CdGeO2Cl2 (Pmm2)

The starting structure is that of AlOCl (Pmmn), with Al replaced by equal parts of Cd and Ge in one ordered arrangement.

How was it computed?
Quantum ESPRESSO relaxed the cell in PBE+D3(BJ), with GBRV 1.5 ultrasoft PBE pseudopotentials, cutoffs of 45 Ry for the orbitals and 360 Ry for the density, and Gaussian smearing of 0.1 eV. That geometry also served for optB88-vdW (VASP).

Computing times, on virtual CPUs of a shared server
Method | k-points | One run
PBE+D3(BJ) (Quantum ESPRESSO) | 10×9×4 | 2.2 min on 4 CPUs
optB88-vdW (VASP) | 10×9×4 | not given
One run is the wall time to compute the 6-atom cell from scratch, at fixed geometry with those k-points, plus any analysis of its bands, orbitals and charges, which differs between methods.

A machine-learned potential finds that this structure, once disturbed, distorts and gains at least 29 meV per atom.

What does the calculation predict?
Property | PBE+D3(BJ) | optB88-vdW
Band gap (eV) | 0.84 | 0.75
Formation energy (eV/atom) | −1.144 | n/a
Volume per atom (Å³) | 17.49 | n/a

In PBE+D3(BJ) the gap is indirect; the valence edge is mainly Cl p; the conduction edge is mainly Ge s and Cl p.

Where are the atoms?
The crystal is orthorhombic (Pmm2). Its primitive cell in extended XYZ format, in Å:
6
Lattice="3.3097 0 0 0 3.6752 0 0 0 8.6288" pbc="T T T"
O 1.655 1.838 7.875
O 0 0 0.093
Cl 0 0 5.842
Cl 1.655 1.838 3.164
Ge 1.655 0 7.589
Cd 0 1.838 1.323

Cd has 2 Cl at 2.48 and 4 O at 2.21 to 2.66 Å; Ge has 2 Cl at 2.41 and 4 O at 1.86 to 2.01 Å.